Relaxed structures: Sn3SSe5

In Sn3SSe5, a fraction x of the Se atoms was replaced by Te. Every composition used one cell of 9 atoms with 5 of these sites, and the atoms and the lattice relaxed.

Sn3SSe5 (R3), relaxed in rVV10 (our DFT code):
{"group": "R3", "cell": {"a": 6.758, "c": 18.062}, "sites": [["S", "3a", 0, 0, 0.0816], ["Se", "3a", 0, 0, 0.424], ["Se", "3a", 0, 0, 0.7571], ["Se", "9b", 0.0008, 0.332, 0.2448], ["Sn", "9b", 0.0047, 0.6668, 0.6676]]}

Sn3SSe5 (R3), relaxed in HSE06+D3(BJ) (our DFT code):
{"group": "R3", "cell": {"a": 6.503, "c": 17.821}, "sites": [["S", "3a", 0, 0, 0.9193], ["Se", "3a", 0, 0, 0.2445], ["Se", "3a", 0, 0, 0.5776], ["Se", "9b", 0.0022, 0.3344, 0.4205], ["Sn", "9b", 0.0001, 0.6706, 0.9991]]}

Sn3SSe5 (R3), relaxed in LDA (CP2K):
{"group": "R3", "cell": {"a": 6.544, "c": 17.588}, "sites": [["S", "3a", 0, 0, 0.9179], ["Se", "3a", 0, 0, 0.2428], ["Se", "3a", 0, 0, 0.5761], ["Se", "9b", 0.0021, 0.3345, 0.4219], ["Sn", "9b", 0.0003, 0.6707, 0.9992]]}

Sn3STe2Se3 (P1), relaxed in r2SCAN+D3(BJ) (our DFT code) (doubtful: it relaxed to a cell whose proportions differ from the given one's by over 8%):
9
Lattice="-1.9249 3.3183 -6.368 3.9171 -0.0555 -6.4196 -1.9257 -3.4305 -6.4285" pbc="T T T"
Te 0.05 -0.069 -14.618
Se 0.028 -2.353 -11.295
Se -1.879 1.001 -11.25
Te 1.999 0.962 -11.029
Se 0.005 -0.044 -7.985
Sn -1.891 -1.27 -6.432
Sn 1.96 -1.107 -6.426
Sn -0.005 2.209 -6.408
S -0.002 0.002 -1.421

Sn3STe2Se3 (P1), relaxed in HSE06+D3(BJ) (our DFT code):
9
Lattice="-1.9049 3.2926 -6.0791 3.8654 -0.0403 -6.119 -1.906 -3.3748 -6.1232" pbc="T T T"
Te 0.043 -0.034 -13.999
Se 0.013 -2.287 -10.701
Se -1.863 1.025 -10.662
Te 1.974 0.973 -10.454
Se 0.002 -0.038 -7.682
Sn -1.871 -1.242 -6.137
Sn 1.932 -1.079 -6.115
Sn -0.009 2.197 -6.121
S -0.002 -0.004 -1.414

Sn3STe3Se2 (P1), relaxed in LDA (CP2K):
9
Lattice="-1.9712 3.4454 -5.8051 3.9769 0.0355 -5.8028 -2.0171 -3.4539 -5.7949" pbc="T T T"
Te -0.054 0.055 -13.421
Se -0.036 -2.255 -10.092
Te 1.994 1.113 -9.863
Te -1.946 1.187 -9.877
Se -0.008 -0.004 -7.382
Sn -2.014 -1.267 -5.872
Sn 2.045 -0.977 -5.833
Sn -0.036 2.265 -5.821
S 0.008 -0.009 -1.45

Sn3STe5 (R3), relaxed in HSE06+D3(BJ) (our DFT code) (doubtful: it relaxed to a cell whose proportions differ from the given one's by over 8%):
{"group": "R3", "cell": {"a": 6.973, "c": 17.962}, "sites": [["S", "3a", 0, 0, 0.9206], ["Sn", "9b", 0.0034, 0.684, 0.9975], ["Te", "3a", 0, 0, 0.2342], ["Te", "3a", 0, 0, 0.5678], ["Te", "9b", 0.0104, 0.34, 0.4283]]}
